Crystal record: Er2Co3Ga4Al5 (Cmcm)

The starting structure is that of La2Rh3Al9 (Cmcm), with La replaced by Er, Rh replaced by Co, and the Al on one of its sites replaced by Ga.

Method
VASP relaxed the atoms and the lattice in PBE, with PBE PAW potentials (Al, Co, Ga_d, Er_3), a 520 eV cutoff, Gaussian smearing of 0.1 eV and 4×4×3 k-points along the computed cell's own vectors. The spins are collinear and spin–orbit coupling is left out, so no moment has an orbital part. An atom's moment is the part within a sphere round it, so the atoms' moments needn't add up to the cell's.

Computing times, on virtual CPUs of a shared Intel Xeon server
Method | k-points | Work | Runs | Total CPU time
PBE (VASP) | 4×4×3 | 1 cell of 28 atoms, relaxed | 4 | 4.9 h
A total includes any relaxation, mostly from another method's geometry, and further runs for band edges, spin states, other properties or references, whose cells and meshes can differ.

The 4f electrons of Er are frozen in the core, as in Er³⁺, so no computed moment includes theirs. By Hund's rules the free ion has 9 μB, from spin and orbit together, and a crystal's field can lower that. The PBE formation energy is against the pure elements, each relaxed by the same method, and has no fitted corrections. In a test on known compounds, such values lay typically 0.05 eV per atom from measured enthalpies, and over 0.18 in one case of ten. It doesn't show whether the crystal is stable against other compounds.

Structure
The crystal is orthorhombic, Cmcm (No. 63), with a = 12.732 Å, b = 7.431 Å, c = 9.228 Å. These and the sites are of the conventional cell, and the computed one has 28 atoms.

Element | Site | Position | Spin moment in PBE, without the 4f electrons of Er (μB)
Al | 4c | 0, 0.1225, 1/4 | 0.00
Al | 8f | 0, 0.6687, 0.0447 | 0.00
Al | 8g | 0.1057, 0.4478, 1/4 | 0.00
Co | 8e | 0.3292, 0, 0 | 0.00
Co | 4a | 0, 0, 0 | 0.00
Ga | 16h | 0.1680, 0.1675, 0.0749 | 0.00
Er | 8g | 0.3367, 0.3344, 1/4 | 0.00

Results
Property | Method and value
Net spin moment of the 28-atom cell, without the 4f electrons of Er | PBE gives 0.00 μB
Formation energy | PBE gives −0.527 eV/atom
Volume | PBE gives 15.59 Å³ per atom

In PBE the state given has no atom with a moment of 0.1 μB or more, and no gap or one of under 0.1 eV. Its spins started with sizes of 2.5 μB on Co. The crystal was first relaxed from a start with parallel spins, and two other patterns of signs were then tried at that geometry. Both ended with much the same moments as the first. An order that wasn't tried may lie lower. The relaxation kept the symmetry of the atoms and their starting spins. Any distortions of under 0.02 Å were then averaged out.